Orthorhombic CoNiFeCu from first principles

CoNiFeCu was built from CoNiCu2 (Imm2; itself made from Co by substitution) by making a 2 + 2 superlattice of Cu and Fe (100) planes ({11-20} on the underlying hexagonal axes).

How was it computed?
Structure relaxed by PBEsol in the program VASP. Also run on that structure: r2SCAN (VASP). Relaxed separately: the machine-learned potential PET-OMat-S.

Computing times, on virtual CPUs of a shared Intel Xeon server
Method | k-points | One run
PBEsol (VASP) | 8×7×4 | 3.6 min on 16 CPUs
r2SCAN (VASP) | 8×7×4 | 13 min on 16 CPUs
PET-OMat-S | n/a | under 1 s on 1 CPU
One run is the wall time to compute the 16-atom cell from scratch, at fixed geometry with those k-points, plus any analysis of its bands, orbitals and charges, which differs between methods.

The density of states is a broadened average over interpolated bands, and can be 20% or more from the value at the Fermi level itself. The spins were started parallel, and another order may lie lower.

What does the calculation predict?
Formation energy (eV/atom): PBEsol gives 0.077, PET-OMat-S gives 0.068
Spin moment per atom (μB): PBEsol gives 1.18, r2SCAN gives 1.31
Volume per atom (Å³): PBEsol gives 10.81, PET-OMat-S gives 11.27
Bulk modulus (GPa): PET-OMat-S gives 147
Density of states within 0.4 eV of E_F (states/eV per atom): PBEsol gives 0.94, r2SCAN gives 0.70

It has no band gap in PBEsol, and the states at the Fermi level are mainly Co d, Fe d and Ni d.

What is known of its stability?
At 0 K, PET-OMat-S finds no imaginary vibration in a supercell of 64 atoms. In PBEsol it is unstable against its elements.

Where are the atoms?
Orthorhombic, Pmn21 (No. 31), with a = 8.045 Å, b = 5.001 Å, c = 4.300 Å
Co 2a (0, 0.122, 0.169), 2a (0, 0.625, 0.171)
Ni 2a (0, 0.872, 0.675), 2a (0, 0.369, 0.667)
Fe 4b (0.253, 0.123, 0.828)
Cu 4b (0.250, 0.377, 0.331)